Crystal record: MgAgZn2S4 (Ama2)

MgAgZn2S4 was derived from MgAgZn2Se4 (I-42m) by rearranging the Zn and Ag atoms into a pattern of space group Ama2, then replacing Se by S.

Structure relaxed by r2SCAN in our DFT code. Relaxed separately: the hybrid HSE06 (our DFT code) and PBEsol (our DFT code).

Computing times, on virtual CPUs of a shared AMD EPYC server
Method | k-points | One run
r2SCAN (our DFT code) | 5×5×4 | 2.4 min on 1 CPU
PBEsol (our DFT code) | 5×5×4 | 1.7 min on 1 CPU
mBEEF (VASP) | 5×5×4 | not given
r2SCAN+SOC (our DFT code) | 5×5×4 | 1.8 min on 4 CPUs
HSE06 (our DFT code) | 5×5×4 | 1.7 min on 8 CPUs
One run is the wall time to compute the 16-atom cell from scratch, at fixed geometry with those k-points, plus any analysis of its bands, orbitals and charges, which differs between methods.

The formation energy's elemental references include the S8 molecule. HSE06 tends to make a metal's bands too wide and its moments too large, so a GGA is often nearer to measurement. The density of states is a broadened average over interpolated bands, and can be 20% or more from the value at the Fermi level itself.

The crystal is orthorhombic (Ama2). Its primitive cell in extended XYZ format, in Å:
16
Lattice="-2.788 2.788 5.5479 2.788 -2.788 5.5479 5.4641 5.4641 0" pbc="T T T"
Mg 0.057 -0.057 5.545
Mg 5.463 0.001 5.545
Zn -0.028 2.76 8.28
Zn 2.704 5.492 8.28
Zn 2.787 -2.787 5.548
Zn 2.733 2.731 5.548
Ag 2.704 5.492 2.813
Ag -0.028 2.76 2.813
S 1.465 -1.465 4.105
S 1.362 4.102 4.264
S 1.373 1.264 1.366
S 3.996 4.105 6.914
S -1.418 1.418 4.264
S 4.055 1.409 4.105
S 1.359 1.468 6.914
S 4.2 4.091 1.366

At 0 K, PBEsol finds no imaginary vibration at the zone centre.

Formation energy (eV/atom): r2SCAN gives −0.844, HSE06 gives −0.767, PBEsol gives −0.697
Volume per atom (Å³): r2SCAN gives 21.13, HSE06 gives 21.38, PBEsol gives 20.69
Bulk modulus (GPa): r2SCAN gives 68, PBEsol gives 69
Density of states within 0.4 eV of E_F (states/eV per atom): r2SCAN gives 0.38, HSE06 gives 0.32, PBEsol gives 0.38

It has no band gap in r2SCAN, and the states at the Fermi level are mainly S p and Ag d. It has none in HSE06 either.